Relaxed structures: ZnAl2Se4

In ZnAl2Se4, a fraction x of the Al atoms was replaced by Ga. Every composition used one cell of 7 atoms with 2 of these sites, and the atoms and the lattice relaxed.

ZnAlGaSe4 (I-4), relaxed in LDA (Quantum ESPRESSO):
{"group": "I-4", "cell": {"a": 5.433, "c": 10.774}, "sites": [["Al", "2b", 0, 0, 0.5], ["Ga", "2d", 0, 0.5, 0.75], ["Se", "8g", 0.23, 0.2643, 0.3661], ["Zn", "2a", 0, 0, 0]]}

ZnGa2Se4 (I-4), relaxed in LDA (Quantum ESPRESSO):
{"group": "I-4", "cell": {"a": 5.427, "c": 10.742}, "sites": [["Ga", "2b", 0, 0, 0.5], ["Ga", "2d", 0, 0.5, 0.75], ["Se", "8g", 0.2293, 0.2671, 0.3648], ["Zn", "2a", 0, 0, 0]]}
